Orthorhombic Nb6Se3S from first principles

Nb6Se3S was built from Nb3Se2 (I4/mmm) by replacing 25% of the Se by S in an ordered pattern.

The geometry is from r2SCAN+D3(BJ) (VASP, 450 eV cutoff) under symmetry constraints. Values from rev-vdW-DF2 (VASP) follow a separate relaxation.

Computing times, on virtual CPUs of a shared AMD EPYC server
Method | k-points | One run
r2SCAN+D3(BJ) (VASP) | 7×7×7 | not given
r2SCAN+D3(BJ) (GPAW) | 7×7×7 | 7.9 min on 8 CPUs
rev-vdW-DF2 (VASP) | 7×7×7 | not given
MS-B86bl (VASP) | 7×7×7 | not given
One run is the wall time to compute the 10-atom cell from scratch, at fixed geometry with those k-points, plus any analysis of its bands, orbitals and charges, which differs between methods.

The formation energy's elemental references include the S8 molecule. The density of states is a broadened average over interpolated bands, and can be 20% or more from the value at the Fermi level itself. The k-mesh alone can make changes of about 3% in the density of states, so its trend here is hardly resolved.

The crystal is orthorhombic (Amm2). Its primitive cell in extended XYZ format, in Å:
10
Lattice="3.3727 3.3727 0 3.3735 -3.3735 0 -1.6863 -1.6863 -8.2663" pbc="T T T"
S 1.686 1.686 -5.69
Se 1.687 -1.687 -5.444
Se 3.373 0 -2.759
Se 0 0 -2.775
Nb 0 0 -0.002
Nb 1.687 -1.687 -8.241
Nb 1.686 1.686 -1.56
Nb 1.687 -1.687 -1.558
Nb 3.373 0 -6.651
Nb 0 0 -6.651

Its r2SCAN+D3(BJ) energy of mixing from Nb3Se2 and Nb3S2 in the I4/mmm structure is +4 meV/atom.

Formation energy (eV/atom): r2SCAN+D3(BJ) gives −0.768, rev-vdW-DF2 gives −0.679
Volume per atom (Å³): r2SCAN+D3(BJ) gives 18.81, rev-vdW-DF2 gives 18.96
Density of states within 0.4 eV of E_F (states/eV per atom): r2SCAN+D3(BJ) gives 0.51, rev-vdW-DF2 gives 0.54

It has no band gap in r2SCAN+D3(BJ), and the states at the Fermi level are mainly Nb d. The tight-binding model GFN1-xTB has no result, as it relaxes the crystal to another structure.